Relaxed structures: ScInF4

In ScInF4, one In atom in 6 was replaced by Pt, Hg or Tl. All runs used one cell of 36 atoms, in which the atoms and the lattice relaxed.

ScInF4 (C2/c), relaxed in PBEsol:
{"group": "C2/c", "cell": {"a": 13.337, "b": 5.22, "c": 5.753, "beta": 104.9}, "sites": [["F", "8f", 0.1082, 0.102, 0.4433], ["F", "8f", 0.207, 0.4673, 0.197], ["In", "4e", 0, 0.2549, 0.75], ["Sc", "4d", 0.25, 0.25, 0.5]]}

ScInF4 (C2/c), relaxed in HSE06:
{"group": "C2/c", "cell": {"a": 13.672, "b": 5.323, "c": 5.822, "beta": 105.15}, "sites": [["F", "8f", 0.1097, 0.1115, 0.9321], ["F", "8f", 0.211, 0.4821, 0.7108], ["In", "4e", 0, 0.2414, 0.25], ["Sc", "4c", 0.25, 0.25, 0]]}

Hg substituting for In in ScInF4 (C2/c), 1 in 6, spin-polarized, relaxed in r2SCAN:
36
Lattice="1.5119 -5.2176 -5.4921 -5.2281 2.5767 -5.4438 8.3571 2.665 -5.5378" pbc="T T T"
F 2.217 -0.523 -13.356
In 3.484 1.247 -12.506
F 4.565 -0.548 -11.383
Sc 6.391 -1.337 -11.056
Sc -0.208 1.324 -10.967
F 8.149 -2.145 -10.679
F 1.628 0.561 -10.682
F 5.507 -2.829 -9.987
F 5.663 2.36 -10.041
F -0.996 -0.225 -9.917
In 2.87 3.944 -9.899
In 2.686 -1.363 -9.648
F 6.53 -0.25 -9.345
F -0.206 -2.902 -9.247
F -0.156 2.392 -9.237
F -2.866 -2.074 -8.652
F 3.898 0.507 -8.604
Sc 5.706 1.294 -8.32
Sc -1.045 -1.359 -8.233
F 0.789 -0.635 -7.853
F 4.842 2.815 -7.297
F 4.831 -2.371 -7.22
F -1.867 0.212 -7.23
In 1.996 1.295 -6.962
F 5.893 0.246 -6.594
F -1.138 -2.431 -6.51
F -0.961 2.788 -6.502
Hg 1.702 -2.915 -5.867
F 3.258 -0.394 -5.854
F -3.627 1.964 -5.79
Sc -1.834 1.263 -5.487
F -0.002 0.408 -5.072
In 0.995 -1.069 -3.79
F 2.332 0.482 -3.123
Sc 4.158 1.316 -2.767
F -0.761 -0.672 -2.564

Hg substituting for In in ScInF4 (C2/c), 1 in 6, spin-polarized, relaxed in PBEsol:
36
Lattice="1.4056 -5.2253 -5.5681 -5.2528 2.5713 -5.6184 8.1999 2.6872 -5.5132" pbc="T T T"
F 1.999 -0.504 -13.583
In 3.267 1.29 -12.652
F 4.368 -0.544 -11.521
Sc 6.172 -1.345 -11.17
Sc -0.387 1.34 -11.16
F 1.44 0.588 -10.856
F 7.903 -2.195 -10.784
F 5.255 -2.714 -9.976
F -1.174 -0.109 -9.985
F 5.437 2.475 -10.028
In 2.681 3.933 -9.95
In 2.515 -1.37 -9.839
F -0.299 -2.801 -9.539
F 6.387 -0.153 -9.539
F -0.253 2.515 -9.505
F -2.969 -2.079 -8.82
F 3.751 0.485 -8.703
Sc -1.153 -1.37 -8.393
Sc 5.541 1.286 -8.394
Sc 5.486 -3.872 -8.317
F 0.675 -0.67 -7.992
F -1.994 0.095 -7.27
F 4.645 2.711 -7.263
F 4.631 -2.445 -7.161
In 1.867 1.288 -7.108
F -1.162 -2.574 -6.765
F 5.763 0.156 -6.728
F -1.02 2.699 -6.75
F 3.108 -0.368 -5.862
F -3.688 1.971 -5.913
Hg 1.59 -2.978 -5.843
Sc -1.908 1.269 -5.62
F -0.063 0.448 -5.194
In 0.968 -1.008 -3.911
F 2.26 0.535 -3.129
F -0.787 -0.69 -2.644

Tl substituting for In in ScInF4 (C2/c), 1 in 6, relaxed in r2SCAN:
36
Lattice="1.5539 -5.2457 -5.5116 -5.1793 2.6247 -5.4438 8.285 2.6229 -5.5816" pbc="T T T"
F 5.429 0.527 -14.133
F 2.32 -0.543 -13.397
In 3.51 1.304 -12.483
F 4.644 -0.544 -11.369
Sc 6.473 -1.321 -11.062
Sc -0.249 1.308 -10.989
F 8.293 -2.049 -10.726
F 1.568 0.534 -10.678
F 5.637 -2.862 -10.026
F -1.098 -0.256 -9.98
F 5.611 2.381 -10.041
In 2.778 3.933 -9.79
In 2.767 -1.291 -9.735
F 6.528 -0.24 -9.336
F -0.214 2.374 -9.261
F -0.166 -2.873 -9.226
F 3.869 0.538 -8.647
Sc 5.687 1.309 -8.312
Sc -1.043 -1.314 -8.242
Sc -1.033 3.926 -8.229
F 0.783 -0.59 -7.889
F 4.826 -2.42 -7.26
F 4.843 2.84 -7.27
F -1.867 0.222 -7.19
In 1.945 1.262 -6.879
Tl 1.942 -3.604 -6.845
F 5.763 0.221 -6.586
F -0.952 -2.415 -6.521
F -0.968 2.841 -6.504
F 3.111 -0.604 -5.925
F -3.62 2.076 -5.73
Sc -1.811 1.31 -5.46
F 0.005 0.536 -5.117
In 1.073 -1.253 -3.953
F 2.311 0.575 -3.109
F -0.778 -0.556 -2.455

Tl substituting for In in ScInF4 (C2/c), 1 in 6, relaxed in PBEsol:
36
Lattice="1.4875 -5.2328 -5.5583 -5.1966 2.6183 -5.5573 8.1692 2.6163 -5.5617" pbc="T T T"
F 5.254 0.52 -14.22
F 2.177 -0.54 -13.56
In 3.354 1.324 -12.574
F 4.503 -0.526 -11.434
Sc 6.314 -1.312 -11.118
Sc -0.362 1.306 -11.117
F 8.12 -2.052 -10.776
F 1.451 0.536 -10.808
F 5.454 -2.782 -10.013
F -1.22 -0.191 -10.033
F 5.429 2.444 -10.026
In 2.636 -1.299 -9.8
In 2.64 3.909 -9.835
F -0.223 -2.801 -9.415
F 6.426 -0.165 -9.442
F -0.26 2.439 -9.439
F 3.751 0.534 -8.674
Sc -1.111 -1.315 -8.346
Sc 5.56 1.31 -8.344
Sc -1.105 3.918 -8.335
F 0.703 -0.577 -8
F 4.69 -2.475 -7.228
F -1.966 0.152 -7.231
F 4.694 2.77 -7.23
Tl 1.861 -3.648 -6.91
In 1.858 1.282 -6.926
F -0.971 -2.472 -6.67
F 5.689 0.158 -6.668
F -0.988 2.765 -6.662
F 3.021 -0.594 -5.917
F -3.648 2.075 -5.837
Sc -1.855 1.302 -5.548
F -0.048 0.52 -5.21
In 1.048 -1.276 -4.016
F 2.271 0.567 -3.113
F -0.806 -0.539 -2.495

Tl substituting for In in ScInF4 (C2/c), 1 in 6, relaxed in HSE06:
36
Lattice="1.5399 -5.3399 -5.6079 -5.321 2.6721 -5.5923 8.3952 2.6674 -5.6246" pbc="T T T"
F 2.218 -0.614 -13.593
In 3.482 1.251 -12.739
F 4.687 -0.601 -11.605
Sc 6.509 -1.345 -11.224
Sc -0.342 1.332 -11.207
F 8.334 -2.03 -10.833
F 1.476 0.606 -10.822
F 5.623 2.559 -10.052
F 5.667 -2.775 -10.039
F -1.188 -0.127 -10.046
In 2.763 4.043 -9.989
In 2.741 -1.244 -9.915
F -0.251 -2.793 -9.556
F 6.58 -0.105 -9.601
F -0.301 2.556 -9.581
F -2.932 -2.091 -8.798
F 3.913 0.591 -8.822
Sc -1.122 -1.343 -8.411
Sc 5.726 1.33 -8.424
Sc -1.123 3.996 -8.397
F 7.542 2.066 -8.087
F 0.699 -0.656 -7.988
F 4.873 -2.593 -7.228
F -1.966 0.085 -7.22
F 4.878 2.752 -7.233
In 1.928 1.211 -6.985
Tl 1.927 -3.715 -6.948
F -1.025 -2.591 -6.788
F 5.821 0.094 -6.798
F -1.05 2.749 -6.779
F 3.162 -0.669 -6.057
F -3.706 2.059 -5.931
Sc -1.896 1.326 -5.588
F -0.088 0.582 -5.169
In 1.047 -1.211 -3.993
F 2.355 0.652 -3.186
